Relaxed structures: InGa3Se3S

In InGa3Se3S, one In atom in 4 was replaced by Si, Sn or Pb. All runs used one cell of 32 atoms, in which the atoms and the lattice relaxed.

Si substituting for In in InGa3Se3S (P3m1), 1 in 4, relaxed in PBE+D3(BJ) (VASP):
{"group": "P3m1", "cell": {"a": 7.542, "c": 15.864}, "sites": [["Ga", "1a", 0, 0, 0.323], ["Ga", "1c", "2/3", "1/3", 0.6666], ["Ga", "1c", "2/3", "1/3", 0.8217], ["Ga", "3d", 0.1665, 0.333, 0.6663], ["Ga", "3d", 0.1667, 0.3334, 0.8207], ["Ga", "3d", 0.5036, 0.0073, 0.3431], ["In", "3d", 0.5091, 0.0182, 0.1794], ["S", "1a", 0, 0, 0.603], ["S", "3d", 0.0004, 0.5002, 0.603], ["Se", "1a", 0, 0, 0.8951], ["Se", "1c", "2/3", "1/3", 0.0766], ["Se", "1c", "2/3", "1/3", 0.4212], ["Se", "3d", 0.0013, 0.5006, 0.8959], ["Se", "3d", 0.1569, 0.3138, 0.0938], ["Se", "3d", 0.1604, 0.3207, 0.4072], ["Si", "1a", 0, 0, 0.1647]]}

Sn substituting for In in InGa3Se3S (P3m1), 1 in 4, spin-polarized, relaxed in PBE+D3(BJ) (VASP):
{"group": "P3m1", "cell": {"a": 7.574, "c": 15.971}, "sites": [["Ga", "1a", 0, 0, 0.3448], ["Ga", "1c", "2/3", "1/3", 0.6668], ["Ga", "1c", "2/3", "1/3", 0.8203], ["Ga", "3d", 0.1663, 0.3325, 0.82], ["Ga", "3d", 0.1663, 0.3326, 0.6664], ["Ga", "3d", 0.5024, 0.0048, 0.3406], ["In", "3d", 0.5046, 0.0092, 0.1768], ["S", "1a", 0, 0, 0.6035], ["S", "3d", 0.5002, 0.0004, 0.6041], ["Se", "1a", 0, 0, 0.8939], ["Se", "1c", "2/3", "1/3", 0.0812], ["Se", "1c", "2/3", "1/3", 0.416], ["Se", "3d", 0.0003, 0.5002, 0.8935], ["Se", "3d", 0.1679, 0.3357, 0.413], ["Se", "3d", 0.1679, 0.3359, 0.0856], ["Sn", "1a", 0, 0, 0.174]]}

Pb substituting for In in InGa3Se3S (P3m1), 1 in 4, spin-polarized, relaxed in PBE+D3(BJ) (VASP):
{"group": "P3m1", "cell": {"a": 7.606, "c": 16.091}, "sites": [["Ga", "1a", 0, 0, 0.3544], ["Ga", "1c", "2/3", "1/3", 0.6674], ["Ga", "1c", "2/3", "1/3", 0.8196], ["Ga", "3d", 0.0032, 0.5016, 0.3389], ["Ga", "3d", 0.1667, 0.3334, 0.8197], ["Ga", "3d", 0.1668, 0.3336, 0.6672], ["In", "3d", 0.0046, 0.5023, 0.175], ["Pb", "1a", 0, 0, 0.1744], ["S", "1a", 0, 0, 0.6058], ["S", "3d", 0.5002, 0.0004, 0.6057], ["Se", "1a", 0, 0, 0.8921], ["Se", "1c", "2/3", "1/3", 0.0897], ["Se", "1c", "2/3", "1/3", 0.4088], ["Se", "3d", 0.1729, 0.3459, 0.0806], ["Se", "3d", 0.1733, 0.3466, 0.4167], ["Se", "3d", 0.5002, 0.0003, 0.8919]]}
